Computed properties of MgLa2HfO6 (C2/m)

MgLa2HfO6 was built from MgLa2TiO6 (C2/m) by replacing Ti by Hf.

How was it computed?
Structure relaxed by r2SCAN in our DFT code. Also run on that structure: the hybrid HSE06 (VASP). Relaxed separately: PBEsol (our DFT code).

Computing times, on virtual CPUs of a shared AMD EPYC server
Method | k-points | One run
r2SCAN (our DFT code) | 6×6×6 | 76 s on 1 CPU
PBEsol (our DFT code) | 6×6×6 | 41 s on 1 CPU
MS1 (VASP) | 6×6×6 | not given
r2SCAN+D3(BJ)-ATM (our DFT code) | 6×6×6 | 2 min on 1 CPU
HSE06 (VASP) | 3×3×3 | not given
DD-RSH-CAM (our DFT code) | 3×3×3 | 60 s on 1 CPU
HSE06+BSE (VASP) | 5×5×5 | not given
One run is the wall time to compute the 10-atom cell from scratch, at fixed geometry with those k-points, plus any analysis of its bands, orbitals and charges, which differs between methods. One run of DD-RSH-CAM (our DFT code) leaves out the run for its permittivity. The time of a method with +BSE in its name includes its semilocal bands and screening, but not the run whose gap it borrows.

A static permittivity above about 25 can be sensitive to the pseudopotential for Hf. Programs then differ by 10 to 40%, and two that agree can share an error.

Where are the atoms?
data_MgLa2HfO6
_symmetry_space_group_name_H-M 'C2/m'
_symmetry_Int_Tables_number 12
_cell_length_a 9.87
_cell_length_b 5.673
_cell_length_c 5.705
_cell_angle_alpha 90
_cell_angle_beta 124.86
_cell_angle_gamma 90
loop_
_atom_site_label
_atom_site_fract_x
_atom_site_fract_y
_atom_site_fract_z
O1 0.2531 0 0.3562
O2 0.4425 0.2501 0.1926
Mg1 0 0 0
Hf1 0 0.5 0.5
La1 0.7483 0 0.2327

What does the calculation predict?
Property | r2SCAN | HSE06 | PBEsol
Band gap (eV) | 4.74 | 5.75 | 4.27
Formation energy (eV/atom) | −3.622 | n/a | −3.390
Volume per atom (Å³) | 13.11 | n/a | 12.93
Mean static permittivity | 32.6 | n/a | 37.8
Bulk modulus (GPa) | n/a | n/a | 144
Harmonic-mean electron mass (m_e) | 1.181 | n/a | 1.256

In r2SCAN the valence edge is mainly O p; the conduction edge is mainly La d. Excitons were added by the Bethe-Salpeter equation (HSE06+BSE, in VASP), on PBEsol bands moved rigidly to the gap of HSE06. The equation's k-mesh and limited bands can put its refractive index 5% off, or 10% near the absorption edge. HSE06's gap is often 1 to 3 eV too narrow in a wide-gap crystal, and about 1 eV in a thin film, which puts the excitons too low by as much, and an index up to 15% too high. In HSE06+BSE, the mean refractive index at 589 nm is 2.17.

What is known of its stability?
At 0 K, r2SCAN finds no imaginary vibration at the zone centre, though the machine-learned potential MACE-MPA-0 finds it unstable, with imaginary vibration in a supercell of 80 atoms (down to 89i cm⁻¹).